SnPbSi6 (R3m)

SnPbSi6 was modelled from SnGeSi6 (R3m; itself made from GeSi7 by substitution) by replacing Ge by Pb.

Method
VASP relaxed the cell in PBE, with PBE PAW potentials (Si, Sn_d, Pb_d), a 520 eV cutoff, Gaussian smearing of 0.1 eV. A copy was also relaxed with the machine-learned potential PET-OMAD-S and RPBE (GPAW).

Computing times, on virtual CPUs of a shared server
Method | k-points | One run
PBE (VASP) | 7×7×7 | not given
RPBE (GPAW) | 7×7×7 | 2.7 min on 2 CPUs
SCAN (VASP) | 7×7×7 | not given
PET-OMAD-S | n/a | under 1 s on 1 CPU
One run is the wall time to compute the 8-atom cell from scratch, at fixed geometry with those k-points, plus any analysis of its bands, orbitals and charges, which differs between methods.

Structure
The crystal is trigonal (R3m). Its primitive cell in POSCAR format:
SnPbSi6
1.0
4.1107 2.3733 3.3197
-4.1107 2.3733 3.3197
0 -4.7467 3.3197
Si Pb Sn
6 1 1
Direct
0.2642 0.2642 0.7344
0.4892 0.0132 0.4892
0.4892 0.4892 0.0132
0.0132 0.4892 0.4892
0.2642 0.7344 0.2642
0.7344 0.2642 0.2642
0.0117 0.0117 0.0117
0.734 0.734 0.734

Stability
At 0 K, PBE finds no imaginary vibration at the zone centre. In PBE it is unstable against its elements.

Properties
Property | PBE | PET-OMAD-S | RPBE
Formation energy (eV/atom) | 0.227 | 0.205 | 0.219
Volume per atom (Å³) | 24.29 | 23.62 | 24.87
Bulk modulus (GPa) | n/a | 68 | n/a
Shear modulus (GPa) | n/a | 32 | n/a
Highest TO phonon at Γ (cm⁻¹) | 427 | 446 | n/a

It has no band gap in PBE. The tight-binding model GFN1-xTB disagrees on the bulk modulus, giving 46 GPa.